Relaxed structures: In5Sb4Bi

In In5Sb4Bi, every In atom was replaced by Al, Ga or Tl. Each began in the structure of In5Sb4Bi, and the atoms and the lattice relaxed within its symmetry.

Ga5Sb4Bi (I-4m2), held on the lattice of In5Sb4Bi, relaxed in PBE:
{"group": "I-4m2", "cell": {"a": 4.731, "c": 33.272}, "sites": [["Bi", "2d", 0, 0.5, 0.75], ["Ga", "2a", 0, 0, 0], ["Ga", "4e", 0, 0, 0.1973], ["Ga", "4e", 0, 0, 0.4015], ["Sb", "4f", 0, 0.5, 0.1479], ["Sb", "4f", 0, 0.5, 0.5493]]}
